Relaxed structures: Sn4SbP2

Films of Sn4SbP2 with (10-11) faces were cut to different thicknesses. Each has the bulk's composition, and bare surfaces. Indices refer to the conventional cell of the ordered crystal (R-3m). The in-plane lattice was held at the bulk's, and all atoms relaxed.

The (10-11) surface of Sn4SbP2 (R-3m), 3.5 Å film, relaxed in PBEsol:
7
Lattice="12.2078 0.0003 0 -0.6782 4.0121 0 0 0 16.0298" pbc="T T F"
Sn 0.634 0.107 6.231
P 2.932 0.496 7.332
Sn 4.079 2.753 7.365
Sb 11.53 1.949 8.015
Sn 6.772 1.145 8.665
P 7.919 3.402 8.697
Sn 10.217 3.79 9.799

The (10-11) surface of Sn4SbP2 (R-3m), 7.0 Å film, relaxed in PBEsol:
14
Lattice="12.2078 0.0003 0 -0.6782 4.0121 0 0 0 19.5367" pbc="T T F"
Sn 1.232 0.208 6.774
P 7.998 3.415 7.169
Sb 11.296 1.91 7.8
Sn 6.971 1.178 8.017
Sn 4.255 2.783 8.458
P 2.792 0.472 8.968
Sn 9.255 3.628 9.427
Sn 0.918 2.218 10.11
P 8.059 1.362 10.568
Sn 5.918 3.064 11.079
Sn 3.881 0.656 11.52
Sb 11.084 3.937 11.737
P 2.175 2.431 12.368
Sn 9.619 1.626 12.763

The (10-11) surface of Sn4SbP2 (R-3m), 7.0 Å film, relaxed in r2SCAN:
14
Lattice="12.3634 0.0073 0 -0.6846 4.0496 0 0 0 19.5367" pbc="T T F"
Sn 1.388 0.235 6.839
P 8.058 3.445 7.039
Sn 7.033 1.189 7.882
Sb 11.619 1.964 7.865
Sn 4.294 2.809 8.478
P 2.868 0.485 9.097
Sn 9.359 3.665 9.261
Sn 0.947 2.243 10.275
P 8.123 1.373 10.439
Sn 6.012 3.099 11.059
Sn 3.958 0.669 11.655
Sb 11.051 3.951 11.671
P 2.248 2.463 12.497
Sn 9.602 1.623 12.698

The (10-11) surface of Sn4SbP2 (R-3m), 10.5 Å film, relaxed in PBEsol:
21
Lattice="12.2078 0.0003 0 -0.6782 4.0121 0 0 0 23.0437" pbc="T T F"
P 7.922 3.403 6.785
Sn 1.89 0.319 7.277
Sn 6.875 1.162 7.645
Sb 11.746 1.986 7.844
Sn 4.065 2.751 8.446
Sn 9.32 3.639 8.929
P 3.075 0.52 9.713
P 7.915 1.338 10.069
Sn 0.889 2.214 10.452
Sn 6.063 3.088 10.866
Sb 10.851 3.898 11.522
Sn 4.11 0.695 12.177
Sn 9.284 1.569 12.592
P 2.258 2.445 12.974
P 7.098 3.263 13.331
Sn 0.853 0.144 14.114
Sn 6.108 1.032 14.598
Sb 10.635 1.798 15.199
Sn 3.298 2.621 15.399
Sn 8.283 3.464 15.767
P 2.251 0.38 16.259
